Relaxed structures: Bi2S2Te

In Bi2S2Te, a fraction x of the Bi atoms was replaced by Sb. Every composition used one cell of 10 atoms with 4 of these sites, and the atoms and the lattice relaxed.

Bi2S2Te (C2/m), relaxed in rVV10 (our DFT code):
{"group": "C2/m", "cell": {"a": 7.334, "b": 4.239, "c": 9.886, "beta": 104.19}, "sites": [["Bi", "4i", 0.0908, 0.5, 0.7709], ["S", "4i", 0.2105, 0, 0.6289], ["Te", "2a", 0, 0, 0]]}

Bi2S2Te (C2/m), relaxed in optB86b-vdW (VASP):
{"group": "C2/m", "cell": {"a": 7.219, "b": 4.17, "c": 9.858, "beta": 104.07}, "sites": [["Bi", "4i", 0.0915, 0.5, 0.7738], ["S", "4i", 0.2107, 0, 0.6306], ["Te", "2a", 0, 0, 0]]}

Bi2S2Te (C2/m), relaxed in vdW-DF2 (VASP):
{"group": "C2/m", "cell": {"a": 7.524, "b": 4.346, "c": 10.253, "beta": 104.08}, "sites": [["Bi", "4i", 0.0916, 0.5, 0.7732], ["S", "4i", 0.2132, 0, 0.6373], ["Te", "2a", 0, 0, 0]]}

Bi2S2Te (C2/m), relaxed in LDA (CP2K):
{"group": "C2/m", "cell": {"a": 7.149, "b": 4.128, "c": 9.475, "beta": 104.49}, "sites": [["Bi", "4i", 0.09, 0.5, 0.7683], ["S", "4i", 0.2068, 0, 0.6179], ["Te", "2a", 0, 0, 0]]}

Bi3SbS4Te2 (Pm), relaxed in optB86b-vdW (VASP):
{"group": "Pm", "cell": {"a": 7.166, "b": 4.139, "c": 9.848, "beta": 103.93}, "sites": [["Bi", "1a", 0.4106, 0, 0.2315], ["Bi", "1a", 0.5953, 0, 0.7787], ["Bi", "1b", 0.904, 0.5, 0.2184], ["S", "1a", 0.1992, 0, 0.6343], ["S", "1a", 0.7884, 0, 0.3681], ["S", "1b", 0.2914, 0.5, 0.3734], ["S", "1b", 0.7255, 0.5, 0.6328], ["Sb", "1b", 0.0863, 0.5, 0.7695], ["Te", "1a", 0.0022, 0, 0.9952], ["Te", "1b", 0.497, 0.5, 0.998]]}

Bi3SbS4Te2 (Pm), relaxed in r2SCAN+D3(BJ) (our DFT code):
{"group": "Pm", "cell": {"a": 7.151, "b": 4.121, "c": 9.941, "beta": 103.78}, "sites": [["Bi", "1a", 0.411, 0, 0.2318], ["Bi", "1a", 0.5992, 0, 0.7852], ["Bi", "1b", 0.9005, 0.5, 0.2126], ["S", "1a", 0.1982, 0, 0.6404], ["S", "1a", 0.7843, 0, 0.3605], ["S", "1b", 0.291, 0.5, 0.3673], ["S", "1b", 0.7311, 0.5, 0.6402], ["Sb", "1b", 0.0848, 0.5, 0.7688], ["Te", "1a", 0.0018, 0, 0.9952], ["Te", "1b", 0.4981, 0.5, 0.998]]}

Bi3SbS4Te2 (Pm), relaxed in HSE06+D3(BJ) (our DFT code):
{"group": "Pm", "cell": {"a": 7.045, "b": 4.062, "c": 9.647, "beta": 104.01}, "sites": [["Bi", "1a", 0.4118, 0, 0.2354], ["Bi", "1a", 0.5981, 0, 0.7811], ["Bi", "1b", 0.9022, 0.5, 0.2164], ["S", "1a", 0.1961, 0, 0.633], ["S", "1a", 0.7876, 0, 0.368], ["S", "1b", 0.2931, 0.5, 0.3756], ["S", "1b", 0.7275, 0.5, 0.6324], ["Sb", "1b", 0.0845, 0.5, 0.7652], ["Te", "1a", 0.0031, 0, 0.9946], ["Te", "1b", 0.4961, 0.5, 0.9982]]}

BiSbS2Te (P2/m), relaxed in rVV10 (our DFT code):
{"group": "P2/m", "cell": {"a": 7.236, "b": 4.177, "c": 9.855, "beta": 104.14}, "sites": [["Bi", "2m", 0.4085, 0, 0.229], ["S", "2m", 0.2006, 0, 0.6335], ["S", "2n", 0.2788, 0.5, 0.3723], ["Sb", "2n", 0.0898, 0.5, 0.7739], ["Te", "1a", 0, 0, 0], ["Te", "1e", 0.5, 0.5, 0]]}

BiSbS2Te (P2/m), relaxed in optB86b-vdW (VASP):
{"group": "P2/m", "cell": {"a": 7.115, "b": 4.105, "c": 9.829, "beta": 103.95}, "sites": [["Bi", "2m", 0.4074, 0, 0.2264], ["S", "2m", 0.2006, 0, 0.6358], ["S", "2n", 0.2772, 0.5, 0.3704], ["Sb", "2n", 0.0911, 0.5, 0.7778], ["Te", "1a", 0, 0, 0], ["Te", "1e", 0.5, 0.5, 0]]}

BiSbS2Te (P2/m), relaxed in vdW-DF2 (VASP):
{"group": "P2/m", "cell": {"a": 7.421, "b": 4.29, "c": 10.219, "beta": 103.94}, "sites": [["Bi", "2m", 0.408, 0, 0.2262], ["S", "2m", 0.2038, 0, 0.6406], ["S", "2n", 0.277, 0.5, 0.3634], ["Sb", "2n", 0.0898, 0.5, 0.7751], ["Te", "1a", 0, 0, 0], ["Te", "1e", 0.5, 0.5, 0]]}

BiSbS2Te (P2/m), relaxed in r2SCAN+D3(BJ) (our DFT code):
{"group": "P2/m", "cell": {"a": 7.085, "b": 4.087, "c": 9.913, "beta": 103.8}, "sites": [["Bi", "2m", 0.4063, 0, 0.2229], ["S", "2m", 0.2015, 0, 0.6426], ["S", "2n", 0.2738, 0.5, 0.363], ["Sb", "2n", 0.0915, 0.5, 0.7805], ["Te", "1a", 0, 0, 0], ["Te", "1e", 0.5, 0.5, 0]]}

BiSbS2Te (P2/m), relaxed in HSE06+D3(BJ) (our DFT code):
{"group": "P2/m", "cell": {"a": 6.988, "b": 4.026, "c": 9.628, "beta": 104.1}, "sites": [["Bi", "2m", 0.4071, 0, 0.2266], ["S", "2m", 0.1988, 0, 0.6357], ["S", "2n", 0.2767, 0.5, 0.3713], ["Sb", "2n", 0.0903, 0.5, 0.7767], ["Te", "1a", 0, 0, 0], ["Te", "1e", 0.5, 0.5, 0]]}

BiSbS2Te (P2/m), relaxed in LDA (CP2K):
{"group": "P2/m", "cell": {"a": 7.057, "b": 4.065, "c": 9.434, "beta": 104.4}, "sites": [["Bi", "2m", 0.4089, 0, 0.2323], ["S", "2m", 0.1975, 0, 0.6227], ["S", "2n", 0.2816, 0.5, 0.3834], ["Sb", "2n", 0.0899, 0.5, 0.7719], ["Te", "1a", 0, 0, 0], ["Te", "1e", 0.5, 0.5, 0]]}

BiSb3S4Te2 (Pm), relaxed in optB86b-vdW (VASP):
{"group": "Pm", "cell": {"a": 7.085, "b": 4.067, "c": 9.837, "beta": 103.69}, "sites": [["Bi", "1b", 0.8984, 0.5, 0.212], ["S", "1a", 0.2028, 0, 0.6283], ["S", "1a", 0.7719, 0, 0.3688], ["S", "1b", 0.3008, 0.5, 0.3703], ["S", "1b", 0.7198, 0.5, 0.64], ["Sb", "1a", 0.4158, 0, 0.2355], ["Sb", "1a", 0.6072, 0, 0.7919], ["Sb", "1b", 0.0868, 0.5, 0.7604], ["Te", "1a", 0.0029, 0, 0.9942], ["Te", "1b", 0.4934, 0.5, 0.9986]]}

BiSb3S4Te2 (Pm), relaxed in r2SCAN+D3(BJ) (our DFT code):
{"group": "Pm", "cell": {"a": 7.157, "b": 4.027, "c": 9.952, "beta": 103.42}, "sites": [["Bi", "1b", 0.887, 0.5, 0.2052], ["S", "1a", 0.1903, 0, 0.6251], ["S", "1a", 0.7583, 0, 0.3612], ["S", "1b", 0.3009, 0.5, 0.3659], ["S", "1b", 0.7345, 0.5, 0.6509], ["Sb", "1a", 0.4141, 0, 0.239], ["Sb", "1a", 0.6256, 0, 0.8041], ["Sb", "1b", 0.0894, 0.5, 0.7534], ["Te", "1a", 0.0018, 0, 0.9956], ["Te", "1b", 0.498, 0.5, 0.9996]]}

BiSb3S4Te2 (Pm), relaxed in HSE06+D3(BJ) (our DFT code):
{"group": "Pm", "cell": {"a": 6.999, "b": 3.976, "c": 9.661, "beta": 103.69}, "sites": [["Bi", "1b", 0.8914, 0.5, 0.2086], ["S", "1a", 0.1946, 0, 0.6222], ["S", "1a", 0.7657, 0, 0.3685], ["S", "1b", 0.3025, 0.5, 0.3724], ["S", "1b", 0.7264, 0.5, 0.6427], ["Sb", "1a", 0.4152, 0, 0.241], ["Sb", "1a", 0.6183, 0, 0.7979], ["Sb", "1b", 0.0879, 0.5, 0.7532], ["Te", "1a", 0.0047, 0, 0.9939], ["Te", "1b", 0.4932, 0.5, 0.9994]]}

Sb2S2Te (C2/m), relaxed in rVV10 (our DFT code):
{"group": "C2/m", "cell": {"a": 7.129, "b": 4.12, "c": 9.818, "beta": 103.9}, "sites": [["S", "4i", 0.2115, 0, 0.632], ["Sb", "4i", 0.0918, 0.5, 0.7744], ["Te", "2a", 0, 0, 0]]}

Sb2S2Te (C2/m), relaxed in optB86b-vdW (VASP):
{"group": "C2/m", "cell": {"a": 7.004, "b": 4.045, "c": 9.785, "beta": 103.74}, "sites": [["S", "4i", 0.212, 0, 0.6338], ["Sb", "4i", 0.0928, 0.5, 0.7776], ["Te", "2a", 0, 0, 0]]}

Sb2S2Te (C2/m), relaxed in vdW-DF2 (VASP):
{"group": "C2/m", "cell": {"a": 7.323, "b": 4.233, "c": 10.167, "beta": 103.75}, "sites": [["S", "4i", 0.2142, 0, 0.6394], ["Sb", "4i", 0.0925, 0.5, 0.776], ["Te", "2a", 0, 0, 0]]}

Sb2S2Te (C2/m), relaxed in r2SCAN+D3(BJ) (our DFT code):
{"group": "C2/m", "cell": {"a": 6.966, "b": 4.023, "c": 9.866, "beta": 103.58}, "sites": [["S", "4i", 0.214, 0, 0.6408], ["Sb", "4i", 0.0937, 0.5, 0.781], ["Te", "2a", 0, 0, 0]]}

Sb2S2Te (C2/m), relaxed in HSE06+D3(BJ) (our DFT code):
{"group": "C2/m", "cell": {"a": 6.861, "b": 3.961, "c": 9.596, "beta": 103.78}, "sites": [["S", "4i", 0.2114, 0, 0.6337], ["Sb", "4i", 0.0928, 0.5, 0.7774], ["Te", "2a", 0, 0, 0]]}
